Relaxed structures: K2NaAlF6

In K2NaAlF6, every K atom was replaced by Rb or Cs. Each began in the structure of K2NaAlF6, and the atoms and the lattice relaxed within its symmetry.

K2NaAlF6 (Fm-3m), relaxed in r2SCAN (VASP):
{"group": "Fm-3m", "cell": {"a": 8.068}, "sites": [["Al", "4a", 0, 0, 0], ["F", "24e", 0, 0, 0.2246], ["K", "8c", 0.25, 0.25, 0.25], ["Na", "4b", 0, 0, 0.5]]}

Rb2NaAlF6 (Fm-3m), relaxed in r2SCAN (VASP):
{"group": "Fm-3m", "cell": {"a": 8.26}, "sites": [["Al", "4a", 0, 0, 0], ["F", "24e", 0, 0, 0.2209], ["Na", "4b", 0, 0, 0.5], ["Rb", "8c", 0.25, 0.25, 0.25]]}

Rb2NaAlF6 (Fm-3m), relaxed in PBEsol (GPAW):
{"group": "Fm-3m", "cell": {"a": 8.296}, "sites": [["Al", "4a", 0, 0, 0], ["F", "24e", 0, 0, 0.2215], ["Na", "4b", 0, 0, 0.5], ["Rb", "8c", 0.25, 0.25, 0.25]]}

Cs2NaAlF6 (Fm-3m), relaxed in r2SCAN (VASP):
{"group": "Fm-3m", "cell": {"a": 8.585}, "sites": [["Al", "4a", 0, 0, 0], ["Cs", "8c", 0.25, 0.25, 0.25], ["F", "24e", 0, 0, 0.214], ["Na", "4b", 0, 0, 0.5]]}

Cs2NaAlF6 (Fm-3m), relaxed in PBEsol (GPAW):
{"group": "Fm-3m", "cell": {"a": 8.578}, "sites": [["Al", "4a", 0, 0, 0], ["Cs", "8c", 0.25, 0.25, 0.25], ["F", "24e", 0, 0, 0.2157], ["Na", "4b", 0, 0, 0.5]]}

Rb2NaAlF6 (Fm-3m), held on the lattice of K2NaAlF6, relaxed in r2SCAN (VASP):
{"group": "Fm-3m", "cell": {"a": 8.068}, "sites": [["Al", "4a", 0, 0, 0], ["F", "24e", 0, 0, 0.2242], ["Na", "4b", 0, 0, 0.5], ["Rb", "8c", 0.25, 0.25, 0.25]]}

Rb2NaAlF6 (Fm-3m), held on the lattice of K2NaAlF6, relaxed in PBEsol (GPAW):
{"group": "Fm-3m", "cell": {"a": 8.131}, "sites": [["Al", "4a", 0, 0, 0], ["F", "24e", 0, 0, 0.2244], ["Na", "4b", 0, 0, 0.5], ["Rb", "8c", 0.25, 0.25, 0.25]]}
